Computed properties of ScTaPd2Pb2 (R3m)

ScTaPd2Pb2 was modelled from ScTaPd2Sn2 (R3m; itself made from ZrNiSn by substitution) by replacing Sn by Pb.

We optimised the atoms and lattice with plane-wave PBE in Quantum ESPRESSO, keeping the symmetry. We then ran G0W0@PBEsol (VASP) and r2SCAN (VASP) on the result. For comparison we relaxed it with the machine-learned potential PET-OMat-S.

Computing times, on virtual CPUs of a shared server
Method | k-points | One run
PBE (Quantum ESPRESSO) | 7×7×7 | 2.5 min on 8 CPUs
r2SCAN (VASP) | 7×7×7 | not given
G0W0@PBEsol (VASP) | 3×3×3 | not given
PET-OMat-S | n/a | under 1 s on 1 CPU
One run is the wall time to compute the 6-atom cell from scratch, at fixed geometry with those k-points, plus any analysis of its bands, orbitals and charges, which differs between methods.

The G0W0@PBEsol k-mesh misses a band edge, which was reached by a step of 0.24 eV along the PBE bands. Spin-orbit coupling is left out of the properties listed below, though the crystal holds Pb.

Property | Method and value
Band gap (eV) | PBE gives 0.41, G0W0@PBEsol gives 0.55, r2SCAN gives 0.49
Formation energy (eV/atom) | PBE gives −0.280, PET-OMat-S gives −0.267
Volume per atom (Å³) | PBE gives 21.92, PET-OMat-S gives 21.98
Bulk modulus (GPa) | PET-OMat-S gives 107

In PBE the gap is indirect; the valence edge is mainly Ta d and Sc d.

At 0 K, PET-OMat-S finds no imaginary vibration in a supercell of 48 atoms.

data_ScTaPd2Pb2
_symmetry_space_group_name_H-M 'R3m'
_symmetry_Int_Tables_number 160
_cell_length_a 4.524
_cell_length_b 4.524
_cell_length_c 22.258
_cell_angle_alpha 90
_cell_angle_beta 90
_cell_angle_gamma 120
loop_
_atom_site_label
_atom_site_fract_x
_atom_site_fract_y
_atom_site_fract_z
Sc1 0 0 0.4995
Pd1 0 0 0.121
Pd2 0 0 0.6289
Pb1 0 0 0.7508
Pb2 0 0 0.2491
Ta1 0 0 0.0007